Crystal record: HfPtSe3Te (Pm)

The starting structure is that of PtSe2 (P-3m1), with 1/2 of the Pt replaced by Hf and 1/4 of the Se replaced by Te in one ordered arrangement.

How was it computed?
The geometry is from PBE+D3(BJ) (VASP, 450 eV cutoff) under symmetry constraints. Values from r2SCAN+rVV10 (VASP) follow a separate relaxation.

Computing times, on virtual CPUs of a shared server
Method | k-points | One run
PBE+D3(BJ) (VASP) | 5×8×3 | 3.7 min on 2 CPUs
r2SCAN+rVV10 (VASP) | 5×8×3 | 2.6 min on 16 CPUs
One run is the wall time to compute the 12-atom cell from scratch, at fixed geometry with those k-points, plus any analysis of its bands, orbitals and charges, which differs between methods.

The density of states is a broadened average over interpolated bands, and can be 20% or more from the value at the Fermi level itself. Spin-orbit coupling is left out of the properties listed below, though the crystal holds Pt and Te.

Where are the atoms?
The crystal is monoclinic (Pm). Its primitive cell in POSCAR format:
HfPtSe3Te
1.0
6.0756 0 -0.046
0 3.7697 0
-0.1052 0 12.2901
Se Te Hf Pt
6 2 2 2
Direct
0.7324 0 0.1683
0.3056 0.5 0.0809
0.206 0 0.3232
0.2912 0.5 0.5792
0.7783 0.5 0.9165
0.2221 0 0.8251
0.7293 0.5 0.4084
0.7016 0 0.681
0.0277 0 0.0222
0.0157 0 0.5231
0.9918 0.5 0.2327
0.9985 0.5 0.7395

What does the calculation predict?
Property | PBE+D3(BJ) | r2SCAN+rVV10
Band gap (eV) | 0.00 | 0.11
Formation energy (eV/atom) | −0.712 | −0.844
Volume per atom (Å³) | 23.46 | 24.91
Density of states within 0.4 eV of E_F (states/eV per atom) | 0.19 | n/a

It has no band gap in PBE+D3(BJ), and the states at the Fermi level are mainly Se p, Te p and Pt d.